Relaxed structures from a DFT study of GaSb (F-43m)

They can include metastable forms, forms that only their symmetry keeps from distorting, and reference structures, such as a clean host or a free molecule. Many lattices were held, and may come from another functional.

The perfect crystal (GaSb), relaxed in PBEsol with the lattice free:
{"group": "F-43m", "cell": {"a": 6.127}, "sites": [["Ga", "4a", 0, 0, 0], ["Sb", "4d", 0.25, 0.25, 0.75]]}
